Relaxed structures: MgTa2O6

Films of MgTa2O6 with (001) faces were cut to different thicknesses. Each has the bulk's composition, and bare surfaces. The in-plane lattice was held at the bulk's, and all atoms relaxed.

MgTa2O6 (P42/mnm), relaxed in PBE (VASP):
{"group": "P4_2/mnm", "cell": {"a": 4.774, "c": 9.254}, "sites": [["Mg", "2a", 0, 0, 0], ["O", "4f", 0.1891, 0.8109, 0.5], ["O", "8j", 0.2025, 0.7975, 0.1761], ["Ta", "4e", 0, 0, 0.332]]}

The (001) surface of MgTa2O6 (P42/mnm), 4.6 Å film, relaxed in PBE (VASP):
9
Lattice="4.7739 0 0 0 4.7739 0 0 0 16.2584" pbc="T T F"
O 1.205 1.205 6.029
O 3.569 3.569 6.029
Ta 0 0 6.673
O 3.822 0.952 8.129
Mg 2.387 2.387 8.129
O 0.952 3.822 8.129
Ta 0 0 9.585
O 1.205 1.205 10.23
O 3.569 3.569 10.23

The (001) surface of MgTa2O6 (P42/mnm), 9.3 Å film, relaxed in PBE (VASP):
18
Lattice="4.7739 0 0 0 4.7739 0 0 0 20.8852" pbc="T T F"
O 1.227 1.227 6.165
O 3.547 3.547 6.165
Ta 0 0 6.839
Mg 2.387 2.387 7.318
O 3.82 0.954 8.169
O 0.954 3.82 8.169
O 1.399 1.399 9.742
O 3.375 3.375 9.742
Ta 0 0 9.865
Ta 2.387 2.387 11.02
O 3.786 0.988 11.143
O 0.988 3.786 11.143
O 1.433 1.433 12.716
O 3.341 3.341 12.716
Mg 0 0 13.567
Ta 2.387 2.387 14.047
O 3.614 1.16 14.72
O 1.16 3.614 14.72

The (001) surface of MgTa2O6 (P42/mnm), 13.9 Å film, relaxed in PBE (VASP):
27
Lattice="4.7739 0 0 0 4.7739 0 0 0 25.5119" pbc="T T F"
O 1.235 1.235 6.13
O 3.539 3.539 6.13
Ta 0 0 6.776
Mg 2.387 2.387 7.329
O 3.825 0.949 8.118
O 0.949 3.825 8.118
Ta 0 0 9.779
O 1.394 1.394 9.801
O 3.38 3.38 9.801
O 3.811 0.963 11.146
O 0.963 3.811 11.146
Ta 2.387 2.387 11.167
Mg 0 0 12.756
O 1.49 1.49 12.756
O 3.284 3.284 12.756
Ta 2.387 2.387 14.345
O 3.811 0.963 14.366
O 0.963 3.811 14.366
Ta 0 0 15.733
O 1.394 1.394 15.711
O 3.38 3.38 15.711
O 3.825 0.949 17.394
O 0.949 3.825 17.394
Mg 2.387 2.387 18.183
Ta 0 0 18.736
O 1.235 1.235 19.382
O 3.539 3.539 19.382

The (001) surface of MgTa2O6 (P42/mnm), 18.5 Å film, relaxed in PBE (VASP):
36
Lattice="4.7739 0 0 0 4.7739 0 0 0 30.1386" pbc="T T F"
O 1.234 1.234 6.141
O 3.54 3.54 6.141
Ta 0 0 6.788
Mg 2.387 2.387 7.337
O 3.825 0.949 8.13
O 0.949 3.825 8.13
Ta 0 0 9.793
O 1.397 1.397 9.784
O 3.377 3.377 9.784
Ta 2.387 2.387 11.137
O 3.811 0.963 11.153
O 0.963 3.811 11.153
O 1.486 1.486 12.733
O 3.288 3.288 12.733
Mg 0 0 12.823
Ta 2.387 2.387 14.276
O 3.804 0.97 14.398
O 0.97 3.804 14.398
O 1.417 1.417 15.741
O 3.357 3.357 15.741
Ta 0 0 15.863
Mg 2.387 2.387 17.316
O 3.873 0.901 17.405
O 0.901 3.873 17.405
Ta 0 0 19.002
O 1.424 1.424 18.986
O 3.35 3.35 18.986
Ta 2.387 2.387 20.345
O 3.784 0.99 20.354
O 0.99 3.784 20.354
O 1.438 1.438 22.009
O 3.336 3.336 22.009
Mg 0 0 22.801
Ta 2.387 2.387 23.35
O 3.621 1.153 23.998
O 1.153 3.621 23.998
